Relaxed structures: RbMnF3

Biaxial strain was applied to RbMnF3 in the (001) plane. Positive strain is tensile. Indices refer to the conventional cell of the ordered crystal (Pm-3m). The atoms and the rest of the lattice relaxed, so that the only stress is the imposed one.

RbMnF3 (Pm-3m), -1.5% biaxial strain in the (001) plane, spin-polarized, relaxed in PBEsol (GPAW):
{"group": "P4/mmm", "cell": {"a": 4.161, "c": 4.275}, "sites": [["F", "1c", 0.5, 0.5, 0], ["F", "2e", 0, 0.5, 0.5], ["Mn", "1d", 0.5, 0.5, 0.5], ["Rb", "1a", 0, 0, 0]]}

RbMnF3 (Pm-3m), -3% biaxial strain in the (001) plane, spin-polarized, relaxed in PBEsol (GPAW):
{"group": "P4/mmm", "cell": {"a": 4.098, "c": 4.331}, "sites": [["F", "1c", 0.5, 0.5, 0], ["F", "2e", 0, 0.5, 0.5], ["Mn", "1d", 0.5, 0.5, 0.5], ["Rb", "1a", 0, 0, 0]]}

RbMnF3 (Pm-3m), -4.5% biaxial strain in the (001) plane, spin-polarized, relaxed in PBEsol (GPAW):
{"group": "P4/mmm", "cell": {"a": 4.034, "c": 4.392}, "sites": [["F", "1c", 0.5, 0.5, 0], ["F", "2e", 0, 0.5, 0.5], ["Mn", "1d", 0.5, 0.5, 0.5], ["Rb", "1a", 0, 0, 0]]}

RbMnF3 (Pm-3m), -4.5% biaxial strain in the (001) plane, other dimensions held, spin-polarized, relaxed in PBEsol (GPAW):
{"group": "P4/mmm", "cell": {"a": 4.034, "c": 4.224}, "sites": [["F", "1c", 0.5, 0.5, 0], ["F", "2e", 0, 0.5, 0.5], ["Mn", "1d", 0.5, 0.5, 0.5], ["Rb", "1a", 0, 0, 0]]}
